Relaxed structures: VW2N3

One point defect at a time was put into VW2N3: N vacancy (next to 6 W); W-on-V antisite. The perfect cell has 24 atoms. Its lattice was held, and the atoms relaxed.

VW2N3 (P-6m2), relaxed in PBEsol (Quantum ESPRESSO):
{"group": "P-6m2", "cell": {"a": 2.817, "c": 8.333}, "sites": [["N", "1e", "2/3", "1/3", 0], ["N", "2i", "2/3", "1/3", 0.3417], ["V", "1b", 0, 0, 0.5], ["W", "2g", 0, 0, 0.173]]}

A neutral N vacancy (next to 6 W) in VW2N3 (P-6m2), 24-atom cell, relaxed in PBEsol (Quantum ESPRESSO):
{"group": "P-6m2", "cell": {"a": 5.634, "c": 8.333}, "sites": [["N", "2g", 0, 0, 0.3371], ["N", "3j", 0.0011, 0.5006, 0], ["N", "6n", 0.501, 0.002, 0.3413], ["V", "1f", "2/3", "1/3", 0.5], ["V", "3k", 0.1673, 0.3345, 0.5], ["W", "2i", "2/3", "1/3", 0.173], ["W", "6n", 0.165, 0.3301, 0.1702]]}

A neutral W-on-V antisite in VW2N3 (P-6m2), 24-atom cell, relaxed in PBEsol (Quantum ESPRESSO):
{"group": "P-6m2", "cell": {"a": 5.634, "c": 8.333}, "sites": [["N", "1c", "1/3", "2/3", 0], ["N", "2h", "1/3", "2/3", 0.3411], ["N", "3j", 0.3344, 0.1672, 0], ["N", "6n", 0.3372, 0.1686, 0.3405], ["V", "3k", 0.0017, 0.5009, 0.5], ["W", "1b", 0, 0, 0.5], ["W", "2g", 0, 0, 0.1691], ["W", "6n", 0.0024, 0.5012, 0.1724]]}
